Relaxed structures: MgCdZn2O4

In MgCdZn2O4, one Mg atom in 4 was replaced by In or Au. All runs used one cell of 32 atoms, in which the atoms and the lattice relaxed.

In substituting for Mg in MgCdZn2O4 (Pm), 1 in 4, relaxed in PBE (VASP):
32
Lattice="-5.4677 0 -5.9096 5.4909 0 -5.9312 5.4793 -6.7773 -0.0108" pbc="T T T"
Zn -0.036 -0.044 -10.851
O 3.427 -3.389 -10.829
O 0.755 -1.686 -10
Mg 2.756 -5.083 -9.939
Mg 2.753 -1.721 -9.919
O 3.229 -1.679 -7.952
O 3.182 -5.083 -7.944
Cd 5.421 -5.083 -7.867
Cd 0.001 -1.698 -7.915
Zn 2.753 -3.361 -6.926
Zn -2.727 -0.028 -6.915
O 6.257 -3.387 -6.767
O 0.777 -0.002 -6.757
Zn 2.76 -0.036 -6.842
O 0.778 -3.373 -6.718
O -4.701 -0.015 -6.708
O 3.472 -3.319 -4.964
O -2.007 -0.07 -4.953
Zn 5.543 -3.374 -4.934
Zn -0.047 -3.344 -4.931
Zn 0.064 -0.015 -4.924
O 3.416 0 -4.909
O 0.628 -5.083 -4.074
O 6.204 -5.083 -4.101
O 0.743 -1.702 -4.079
In 2.749 -5.083 -4.004
Mg 2.741 -1.667 -3.998
Cd 5.546 -5.083 -1.982
Cd -0.011 -1.69 -1.994
O 3.217 -1.71 -2.032
O 3.263 -5.083 -1.932
Zn 2.749 -3.352 -0.922

Au substituting for Mg in MgCdZn2O4 (Pm), 1 in 4, spin-polarized, relaxed in PBE (VASP):
32
Lattice="-5.5352 0 -5.9476 5.4509 0 -5.8705 5.493 -6.7537 0.0386" pbc="T T T"
Zn -0.149 -0.118 -10.909
O 3.336 -3.344 -10.788
O 0.665 -1.705 -10.005
Mg 2.731 -5.065 -9.923
Mg 2.666 -1.668 -9.869
O 3.123 -5.065 -7.907
Cd -0.073 -1.656 -7.931
O 3.185 -1.686 -7.906
Cd 5.324 -5.065 -7.827
Zn 2.727 -3.359 -6.793
O 0.745 -3.314 -6.763
Zn 2.727 -0.055 -6.795
Zn -2.766 -0.018 -6.831
O 6.228 -6.733 -6.721
O 6.228 -3.398 -6.721
Zn -0.107 -3.259 -5
O 3.483 -3.245 -4.967
O -2.01 -0.132 -5.005
Zn 5.453 -6.721 -4.884
Zn 5.453 -3.41 -4.884
O 3.379 -0.032 -4.879
O 0.389 -5.065 -4.254
O 6.261 -5.065 -4.088
O 0.707 -1.672 -4.096
Mg 2.708 -1.709 -3.96
Au 2.275 -5.065 -3.416
Cd 5.694 -5.065 -1.976
Cd -0.031 -1.721 -2.022
O 3.227 -1.69 -1.997
O 3.49 -5.065 -1.743
Zn 2.769 -3.321 -0.886
O 0.787 -0.063 -0.854
